Relaxed structures: Cd2SeTe

Biaxial strain was applied to Cd2SeTe in the (0001) plane. Positive strain is tensile. The atoms and the rest of the lattice relaxed, so that the only stress is the imposed one.

Cd2SeTe (P3m1), relaxed in PBE+D3(BJ) (CP2K):
{"group": "P3m1", "cell": {"a": 4.471, "c": 7.334}, "sites": [["Cd", "1b", "1/3", "2/3", 0.0168], ["Cd", "1c", "2/3", "1/3", 0.4842], ["Se", "1b", "1/3", "2/3", 0.3783], ["Te", "1c", "2/3", "1/3", 0.8707]]}

Cd2SeTe (P3m1), +0.8% biaxial strain in the (0001) plane, relaxed in PBE (VASP):
{"group": "P3m1", "cell": {"a": 4.568, "c": 7.372}, "sites": [["Cd", "1b", "1/3", "2/3", 0.0138], ["Cd", "1c", "2/3", "1/3", 0.484], ["Se", "1b", "1/3", "2/3", 0.3787], ["Te", "1c", "2/3", "1/3", 0.8735]]}

Cd2SeTe (P3m1), +0.8% biaxial strain in the (0001) plane, relaxed in PBE+D3(BJ) (CP2K):
{"group": "P3m1", "cell": {"a": 4.507, "c": 7.281}, "sites": [["Cd", "1b", "1/3", "2/3", 0.0152], ["Cd", "1c", "2/3", "1/3", 0.4825], ["Se", "1b", "1/3", "2/3", 0.3799], ["Te", "1c", "2/3", "1/3", 0.8723]]}

Cd2SeTe (P3m1), +1.6% biaxial strain in the (0001) plane, relaxed in PBE (VASP):
{"group": "P3m1", "cell": {"a": 4.604, "c": 7.327}, "sites": [["Cd", "1b", "1/3", "2/3", 0.0125], ["Cd", "1c", "2/3", "1/3", 0.4828], ["Se", "1b", "1/3", "2/3", 0.3799], ["Te", "1c", "2/3", "1/3", 0.8749]]}

Cd2SeTe (P3m1), +1.6% biaxial strain in the (0001) plane, relaxed in PBE+D3(BJ) (CP2K):
{"group": "P3m1", "cell": {"a": 4.543, "c": 7.23}, "sites": [["Cd", "1b", "1/3", "2/3", 0.0137], ["Cd", "1c", "2/3", "1/3", 0.4808], ["Se", "1b", "1/3", "2/3", 0.3815], ["Te", "1c", "2/3", "1/3", 0.874]]}

Cd2SeTe (P3m1), +2.4% biaxial strain in the (0001) plane, relaxed in PBE (VASP):
{"group": "P3m1", "cell": {"a": 4.641, "c": 7.282}, "sites": [["Cd", "1b", "1/3", "2/3", 0.0112], ["Cd", "1c", "2/3", "1/3", 0.4815], ["Se", "1b", "1/3", "2/3", 0.3811], ["Te", "1c", "2/3", "1/3", 0.8763]]}

Cd2SeTe (P3m1), +2.4% biaxial strain in the (0001) plane, relaxed in LDA (GPAW):
{"group": "P3m1", "cell": {"a": 4.48, "c": 7.024}, "sites": [["Cd", "1b", "1/3", "2/3", 0.0107], ["Cd", "1c", "2/3", "1/3", 0.4807], ["Se", "1b", "1/3", "2/3", 0.3823], ["Te", "1c", "2/3", "1/3", 0.8763]]}

Cd2SeTe (P3m1), +2.4% biaxial strain in the (0001) plane, relaxed in PBE+D3(BJ) (CP2K):
{"group": "P3m1", "cell": {"a": 4.579, "c": 7.18}, "sites": [["Cd", "1b", "1/3", "2/3", 0.0122], ["Cd", "1c", "2/3", "1/3", 0.4792], ["Se", "1b", "1/3", "2/3", 0.383], ["Te", "1c", "2/3", "1/3", 0.8756]]}

Cd2SeTe (P3m1), +2.4% biaxial strain in the (0001) plane, other dimensions held, relaxed in PBE (VASP):
{"group": "P3m1", "cell": {"a": 4.641, "c": 7.419}, "sites": [["Cd", "1b", "1/3", "2/3", 0.0127], ["Cd", "1c", "2/3", "1/3", 0.4839], ["Se", "1b", "1/3", "2/3", 0.3786], ["Te", "1c", "2/3", "1/3", 0.8748]]}

Cd2SeTe (P3m1), +2.4% biaxial strain in the (0001) plane, other dimensions held, relaxed in PBE+D3(BJ) (CP2K):
{"group": "P3m1", "cell": {"a": 4.579, "c": 7.333}, "sites": [["Cd", "1b", "1/3", "2/3", 0.0139], ["Cd", "1c", "2/3", "1/3", 0.4824], ["Se", "1b", "1/3", "2/3", 0.3799], ["Te", "1c", "2/3", "1/3", 0.8739]]}
